Hexagonal Sc2TaZn6 from first principles

Sc2TaZn6 was modelled from Sc2HfZn6 (P6/mmm) by replacing Hf by Ta.

How was it computed?
Structure relaxed by r2SCAN in our DFT code. Also run on that structure: the hybrid HSE06 (our DFT code) and PBEsol+SOC (VASP). Relaxed separately: PBEsol (our DFT code).

Computing times, on virtual CPUs of a shared AMD EPYC server
Method | k-points | One run
r2SCAN (our DFT code) | 5×5×10 | 31 s on 1 CPU
r2SCAN (VASP) | 5×5×10 | not given
PBEsol (our DFT code) | 5×5×10 | 18 s on 1 CPU
PBEsol+SOC (VASP) | 5×5×10 | not given
MS-PBEl (VASP) | 5×5×10 | not given
r2SCAN (our DFT code, second run) | 5×5×10 | 21 s on 1 CPU
HSE06 (our DFT code) | 5×5×10 | 57 s on 6 CPUs
One run is the wall time to compute the 9-atom cell from scratch, at fixed geometry with those k-points, plus any analysis of its bands, orbitals and charges, which differs between methods.

HSE06 tends to make a metal's bands too wide and its moments too large, so a GGA is often nearer to measurement. The density of states is a broadened average over interpolated bands, and can be 20% or more from the value at the Fermi level itself.

What does the calculation predict?
Property | Method and value
Formation energy (eV/atom) | r2SCAN gives −0.268, PBEsol gives −0.242
Volume per atom (Å³) | r2SCAN gives 16.18, PBEsol gives 15.86
Bulk modulus (GPa) | PBEsol gives 110
Density of states at E_F (states/eV per atom) | r2SCAN gives 0.48, HSE06 gives 0.38, PBEsol gives 0.56, PBEsol+SOC gives 0.56
Shear modulus (GPa) | PBEsol gives 70
Debye temperature from elasticity (K) | PBEsol gives 395
Highest phonon at Γ (cm⁻¹) | PBEsol gives 256

It has no band gap in r2SCAN, and the states at the Fermi level are mainly Sc d and Ta d. It has none in HSE06 either.

What is known of its stability?
At 0 K, PBEsol finds an imaginary vibration in a supercell of 180 atoms, which may only come from too few k-points.

Where are the atoms?
The crystal is hexagonal (P6/mmm). Its primitive cell in extended XYZ format, in Å:
9
Lattice="7.3903 0 0 -3.6951 6.4002 0 0 0 3.0796" pbc="T T T"
Sc 0 4.267 0
Sc 3.695 2.133 0
Zn 2.436 0 1.54
Zn 4.954 0 1.54
Zn 1.218 2.109 1.54
Zn 2.477 4.291 1.54
Zn -1.218 2.109 1.54
Zn -2.477 4.291 1.54
Ta 0 0 0